Relaxed structures: SnSi7C8

One point defect at a time was put into SnSi7C8: C vacancy (site 1 of 8); C vacancy (site 5 of 8). The perfect cell has 32 atoms. Its lattice was held, and the atoms relaxed.

SnSi7C8 (Cm), relaxed in r2SCAN (VASP):
{"group": "Cm", "cell": {"a": 21.28, "b": 3.136, "c": 5.441, "beta": 104.78}, "sites": [["C", "2a", 0.0035, 0.5, 0.4777], ["C", "2a", 0.0083, 0, 0.0368], ["C", "2a", 0.1241, 0, 0.7908], ["C", "2a", 0.1285, 0.5, 0.2953], ["C", "2a", 0.2476, 0.5, 0.7512], ["C", "2a", 0.2498, 0, 0.2457], ["C", "2a", 0.3645, 0, 0.6983], ["C", "2a", 0.3755, 0.5, 0.2074], ["Si", "2a", 0.0954, 0.5, 0.5906], ["Si", "2a", 0.0977, 0, 0.1025], ["Si", "2a", 0.2169, 0, 0.8837], ["Si", "2a", 0.22, 0.5, 0.3864], ["Si", "2a", 0.3391, 0.5, 0.8428], ["Si", "2a", 0.3421, 0, 0.3376], ["Si", "2a", 0.4709, 0.5, 0.3018], ["Sn", "2a", 0.4682, 0, 0.8033]]}

SnSi7C8 (Cm), relaxed in PBEsol (GPAW):
{"group": "Cm", "cell": {"a": 21.305, "b": 3.141, "c": 5.447, "beta": 104.79}, "sites": [["C", "2a", 0.0034, 0.5, 0.4782], ["C", "2a", 0.0081, 0, 0.0358], ["C", "2a", 0.124, 0, 0.7905], ["C", "2a", 0.1285, 0.5, 0.2951], ["C", "2a", 0.2476, 0.5, 0.7513], ["C", "2a", 0.2499, 0, 0.2457], ["C", "2a", 0.3648, 0, 0.6987], ["C", "2a", 0.3755, 0.5, 0.2077], ["Si", "2a", 0.0953, 0.5, 0.5904], ["Si", "2a", 0.0978, 0, 0.1022], ["Si", "2a", 0.2169, 0, 0.8837], ["Si", "2a", 0.2202, 0.5, 0.3865], ["Si", "2a", 0.3393, 0.5, 0.8435], ["Si", "2a", 0.3423, 0, 0.3377], ["Si", "2a", 0.4706, 0.5, 0.3019], ["Sn", "2a", 0.4682, 0, 0.8032]]}

A neutral C vacancy (site 1 of 8) in SnSi7C8 (Cm), 32-atom cell, relaxed in r2SCAN (VASP) (doubtful: the cell, or its vacuum, may be too small for this result):
31
Lattice="0 6.2718 0 1.3896 -3.1359 -5.2606 -10.6398 -1.5679 -0.0035" pbc="T T T"
Si -3.4 -3.133 -4.661
Si -3.384 -0.001 -4.665
Si -5.951 -1.265 -4.588
Si -5.955 1.266 -4.591
Sn -8.932 -0.001 -4.249
C -1.552 -0.002 -4.169
C -1.566 3.138 -4.17
Sn -8.499 -3.137 -4.137
C -4.232 1.579 -3.954
C -4.227 -1.577 -3.948
C -6.899 0 -3.628
Si -1.178 -1.568 -3.125
Si -1.239 1.568 -3.116
C 0.62 4.702 -2.551
C 0.54 1.569 -2.524
Si -4.13 -1.565 -2.037
Si -4.158 1.567 -2.043
Si -6.843 -0.003 -1.775
Si -9.665 -1.566 -1.607
Si -9.66 1.566 -1.606
C -2.347 1.566 -1.56
C -2.298 4.705 -1.547
Si -6.847 3.138 -1.425
C -5.003 -0.002 -1.307
C -4.966 3.14 -1.331
C -7.774 -1.52 -1.134
C -7.768 1.519 -1.132
Si -1.916 0.024 -0.524
Si -1.912 3.111 -0.525
C -0.107 0.066 -0.152
C -0.103 3.068 -0.154

A neutral C vacancy (site 1 of 8) in SnSi7C8 (Cm), 32-atom cell, relaxed in PBEsol (GPAW) (doubtful: the cell, or its vacuum, may be too small for this result):
31
Lattice="0 6.282 0 1.3919 -3.141 -5.2661 -10.6525 -1.5705 -0.0021" pbc="T T T"
Si -3.403 -3.138 -4.665
Si -3.396 -0.001 -4.668
Si -6.015 1.372 -4.551
Si -6.011 -1.372 -4.547
Sn -8.93 -0.001 -4.251
C -1.553 -0.002 -4.171
C -1.563 3.143 -4.172
Sn -8.509 -3.142 -4.139
C -4.241 -1.576 -3.957
C -4.246 1.579 -3.963
C -6.891 0 -3.649
Si -1.177 -1.57 -3.127
Si -1.237 1.57 -3.119
C 0.631 4.71 -2.556
C 0.552 1.571 -2.527
Si -4.135 -1.569 -2.038
Si -4.165 1.57 -2.045
Si -6.841 -0.003 -1.779
Si -9.662 -1.569 -1.606
Si -9.657 1.569 -1.605
C -2.347 1.57 -1.561
Si -6.863 3.143 -1.533
C -2.296 4.712 -1.547
C -5.001 -0.003 -1.307
C -4.985 3.145 -1.326
C -7.768 -1.535 -1.126
C -7.761 1.535 -1.124
Si -1.917 0.024 -0.523
Si -1.914 3.116 -0.523
C -0.099 0.067 -0.146
C -0.095 3.073 -0.147

A neutral C vacancy (site 5 of 8) in SnSi7C8 (Cm), 32-atom cell, relaxed in r2SCAN (VASP):
31
Lattice="0 6.2718 0 1.3896 -3.1359 -5.2606 -10.6398 -1.5679 -0.0035" pbc="T T T"
Si -3.382 -3.137 -4.64
Si -3.39 0.001 -4.644
Si -6.047 1.569 -4.432
Si -6.003 -1.569 -4.341
Sn -8.843 -3.13 -4.235
Sn -8.846 -0.005 -4.238
C -1.56 0 -4.174
C -1.544 3.136 -4.164
C -4.191 -1.569 -3.913
C -4.231 1.568 -3.949
C -6.796 -3.149 -3.679
C -6.796 0.013 -3.679
Si -1.22 -1.562 -3.116
Si -1.223 1.562 -3.119
C 0.564 1.548 -2.542
C 0.566 4.724 -2.54
Si -4.115 -1.568 -2.011
Si -4.144 1.568 -2.029
Si -6.777 -0.062 -1.793
Si -6.778 3.2 -1.795
Si -9.624 -1.567 -1.605
Si -9.663 1.567 -1.649
C -2.325 1.567 -1.557
C -2.304 4.705 -1.545
C -4.957 -0.005 -1.283
C -4.961 3.141 -1.286
C -7.726 -1.567 -1.079
Si -1.93 0.001 -0.539
Si -1.937 3.135 -0.542
C -0.123 0.003 -0.193
C -0.128 3.133 -0.203

A neutral C vacancy (site 5 of 8) in SnSi7C8 (Cm), 32-atom cell, relaxed in PBEsol (GPAW):
31
Lattice="0 6.282 0 1.3919 -3.141 -5.2661 -10.6525 -1.5705 -0.0021" pbc="T T T"
Si -3.386 -3.143 -4.644
Si -3.393 0 -4.649
Si -6.02 -1.572 -4.361
Si -6.055 1.57 -4.439
Sn -8.854 -3.136 -4.239
Sn -8.857 -0.003 -4.241
C -1.555 0 -4.175
C -1.543 3.141 -4.166
C -4.235 1.57 -3.953
C -4.201 -1.572 -3.922
C -6.81 -3.155 -3.685
C -6.811 0.012 -3.685
Si -1.219 -1.566 -3.117
Si -1.221 1.566 -3.119
C 0.576 1.556 -2.542
C 0.577 4.73 -2.542
Si -4.129 -1.572 -2.015
Si -4.152 1.57 -2.031
Si -6.792 -0.057 -1.792
Si -6.798 3.193 -1.793
Si -9.626 -1.568 -1.605
Si -9.648 1.573 -1.641
C -2.327 1.57 -1.557
C -2.308 4.712 -1.547
C -4.967 -0.005 -1.284
C -4.972 3.144 -1.288
C -7.736 -1.571 -1.081
Si -1.936 0.001 -0.539
Si -1.939 3.14 -0.542
C -0.122 0.004 -0.19
C -0.12 3.14 -0.199
